Relaxed structures: LuTaO4

Biaxial strain was applied to LuTaO4 in the (010) plane. Positive strain is tensile. Indices refer to the conventional cell of the ordered crystal (C2/c). The atoms and the rest of the lattice relaxed, so that the only stress is the imposed one.

LuTaO4 (C2/c), -0.5% biaxial strain in the (010) plane, relaxed in PBE (VASP):
{"group": "C2/c", "cell": {"a": 6.905, "b": 10.923, "c": 5.024, "beta": 131.06}, "sites": [["Lu", "4e", 0, 0.3682, 0.25], ["O", "8f", 0.1624, 0.211, 0.66], ["O", "8f", 0.2484, 0.0316, 0.2222], ["Ta", "4e", 0, 0.1027, 0.75]]}

LuTaO4 (C2/c), -1% biaxial strain in the (010) plane, relaxed in PBE (VASP):
{"group": "C2/c", "cell": {"a": 6.87, "b": 10.966, "c": 4.999, "beta": 131.06}, "sites": [["Lu", "4e", 0, 0.368, 0.25], ["O", "8f", 0.1628, 0.2109, 0.6604], ["O", "8f", 0.2486, 0.0316, 0.2239], ["Ta", "4e", 0, 0.1025, 0.75]]}

LuTaO4 (C2/c), -1.5% biaxial strain in the (010) plane, relaxed in PBE (VASP):
{"group": "C2/c", "cell": {"a": 6.836, "b": 11.01, "c": 4.974, "beta": 131.06}, "sites": [["Lu", "4e", 0, 0.3678, 0.25], ["O", "8f", 0.1631, 0.2107, 0.6607], ["O", "8f", 0.2489, 0.0316, 0.2256], ["Ta", "4e", 0, 0.1022, 0.75]]}

LuTaO4 (C2/c), -1.5% biaxial strain in the (010) plane, other dimensions held, relaxed in PBE (VASP):
{"group": "C2/c", "cell": {"a": 6.836, "b": 10.882, "c": 4.974, "beta": 131.06}, "sites": [["Lu", "4e", 0, 0.3681, 0.25], ["O", "8f", 0.1639, 0.2123, 0.6617], ["O", "8f", 0.2487, 0.031, 0.2246], ["Ta", "4e", 0, 0.1029, 0.75]]}
